Relaxed structures: Sn4GeSi3

Biaxial strain was applied to Sn4GeSi3 in the (0001) plane. Positive strain is tensile. The atoms and the rest of the lattice relaxed, so that the only stress is the imposed one.

Sn4GeSi3 (R3m), -1% biaxial strain in the (0001) plane, relaxed in PBEsol:
{"group": "R3m", "cell": {"a": 4.182, "c": 42.524}, "sites": [["Ge", "3a", 0, 0, 0.9469], ["Si", "3a", 0, 0, 0.3659], ["Si", "3a", 0, 0, 0.6294], ["Si", "3a", 0, 0, 0.6847], ["Sn", "3a", 0, 0, 0.1231], ["Sn", "3a", 0, 0, 0.1884], ["Sn", "3a", 0, 0, 0.4269], ["Sn", "3a", 0, 0, 0.8847]]}

Sn4GeSi3 (R3m), -0.5% biaxial strain in the (0001) plane, relaxed in PBEsol:
{"group": "R3m", "cell": {"a": 4.203, "c": 42.374}, "sites": [["Ge", "3a", 0, 0, 0.053], ["Si", "3a", 0, 0, 0.3152], ["Si", "3a", 0, 0, 0.3707], ["Si", "3a", 0, 0, 0.6341], ["Sn", "3a", 0, 0, 0.1155], ["Sn", "3a", 0, 0, 0.5729], ["Sn", "3a", 0, 0, 0.8114], ["Sn", "3a", 0, 0, 0.877]]}

Sn4GeSi3 (R3m), +0.5% biaxial strain in the (0001) plane, relaxed in PBEsol:
{"group": "R3m", "cell": {"a": 4.245, "c": 42.096}, "sites": [["Ge", "3a", 0, 0, 0.053], ["Si", "3a", 0, 0, 0.3151], ["Si", "3a", 0, 0, 0.3709], ["Si", "3a", 0, 0, 0.6342], ["Sn", "3a", 0, 0, 0.1159], ["Sn", "3a", 0, 0, 0.5725], ["Sn", "3a", 0, 0, 0.8112], ["Sn", "3a", 0, 0, 0.8772]]}

Sn4GeSi3 (R3m), +1% biaxial strain in the (0001) plane, relaxed in PBEsol:
{"group": "R3m", "cell": {"a": 4.266, "c": 41.977}, "sites": [["Ge", "3a", 0, 0, 0.053], ["Si", "3a", 0, 0, 0.315], ["Si", "3a", 0, 0, 0.371], ["Si", "3a", 0, 0, 0.6342], ["Sn", "3a", 0, 0, 0.116], ["Sn", "3a", 0, 0, 0.5724], ["Sn", "3a", 0, 0, 0.8111], ["Sn", "3a", 0, 0, 0.8774]]}

Sn4GeSi3 (R3m), +1% biaxial strain in the (0001) plane, other dimensions held, relaxed in PBEsol:
{"group": "R3m", "cell": {"a": 4.266, "c": 42.229}, "sites": [["Ge", "3a", 0, 0, 0.0531], ["Si", "3a", 0, 0, 0.3151], ["Si", "3a", 0, 0, 0.3709], ["Si", "3a", 0, 0, 0.634], ["Sn", "3a", 0, 0, 0.116], ["Sn", "3a", 0, 0, 0.5724], ["Sn", "3a", 0, 0, 0.8111], ["Sn", "3a", 0, 0, 0.8773]]}
